Relaxed structures: Ga2AlN3

One point defect at a time was put into Ga2AlN3: Ga vacancy (site 3 of 4); Al interstitial. The perfect cell has 36 atoms. Its lattice was held, and the atoms relaxed.

A neutral Al interstitial in Ga2AlN3 (Cm), 36-atom cell, spin-polarized, relaxed in PBEsol (VASP):
37
Lattice="7.4936 0 0 1.512 -4.7371 5.6099 -1.512 -4.7371 -5.6099" pbc="T T T"
N 2.044 -4.83 -4.618
N 4.912 -4.678 -3.946
N -0.55 -6.27 -3.177
Ga 3.233 -4.793 -3.023
Al 6.144 -4.65 -2.582
N -0.158 -3.157 -2.604
Ga 0.933 -5.734 -2.224
N 3.143 -3.151 -1.954
N 3.415 -6.376 -1.861
Ga 1.313 -3.296 -1.271
N 5.582 -7.929 -0.816
N 5.547 -4.707 -0.792
N 5.48 -1.576 -0.806
Al 4.471 -3.148 -0.581
Al 2.069 -6.428 -0.459
Al 4.681 -6.334 -0.545
N 1.011 -1.637 -0.34
N 1.187 -7.999 0.018
N 1.209 -4.749 0.056
Ga 6.867 -7.891 0.622
Ga 6.877 -4.748 0.634
Ga 6.835 -1.581 0.679
N 3.481 -6.367 1.018
Ga 2.355 -1.634 0.97
N 3.576 -3.12 1.098
Ga 2.493 -4.639 1.448
Ga 2.444 -8.105 1.463
N 6.605 -6.315 1.729
N 6.543 -3.222 1.692
Ga 4.858 -6.338 2.546
Ga 4.86 -3.136 2.563
N 1.456 -4.688 3.035
Al 7.837 -3.161 3.063
Al 7.901 -6.279 3.163
N 4.619 -4.744 3.608
Ga 2.838 -4.706 4.382
Al 5.989 -4.737 4.974
